Cubic Sr2TaTiO6 from first principles

This crystal was built from BaTiO3 (Pm-3m) by replacing Ba by Sr, then replacing 50% of the Ti by Ta in an ordered pattern.

VASP relaxed the cell in PBEsol, with PBE PAW potentials (O, Ti_sv, Sr_sv, Ta_pv), a 520 eV cutoff, Gaussian smearing of 0.1 eV. A copy was also relaxed with the machine-learned potential SevenNet-0 and PBE (GPAW).

Computing times, on virtual CPUs of a shared server
Method | k-points | One run
PBEsol (VASP) | 8×8×8 | not given
PBE (GPAW) | 8×8×8 | 4.7 min on 2 CPUs
MS2 (GPAW) | 8×8×8 | 3.5 min on 8 CPUs
SevenNet-0 | n/a | under 1 s on 1 CPU
One run is the wall time to compute the 10-atom cell from scratch, at fixed geometry with those k-points, plus any analysis of its bands, orbitals and charges, which differs between methods.

The density of states is a broadened average over interpolated bands, and can be 20% or more from the value at the Fermi level itself.

Formation energy (eV/atom): PBEsol gives −3.184, SevenNet-0 gives −3.087, PBE gives −3.030
Volume per atom (Å³): PBEsol gives 12.46, SevenNet-0 gives 12.92, PBE gives 12.90
Bulk modulus (GPa): SevenNet-0 gives 163
Density of states within 0.4 eV of E_F (states/eV per atom): PBEsol gives 0.20, PBE gives 0.22

It has no band gap in PBEsol, and the states at the Fermi level are mainly Ti d and Ta d.

At 0 K, PBEsol finds it unstable, with imaginary vibration at the zone centre (down to 83i cm⁻¹).

data_Sr2TaTiO6
_symmetry_space_group_name_H-M 'Fm-3m'
_symmetry_Int_Tables_number 225
_cell_length_a 7.928
_cell_length_b 7.928
_cell_length_c 7.928
_cell_angle_alpha 90
_cell_angle_beta 90
_cell_angle_gamma 90
loop_
_atom_site_label
_atom_site_fract_x
_atom_site_fract_y
_atom_site_fract_z
O1 0 0 0.2511
Ta1 0 0 0
Ti1 0 0 0.5
Sr1 0.25 0.25 0.25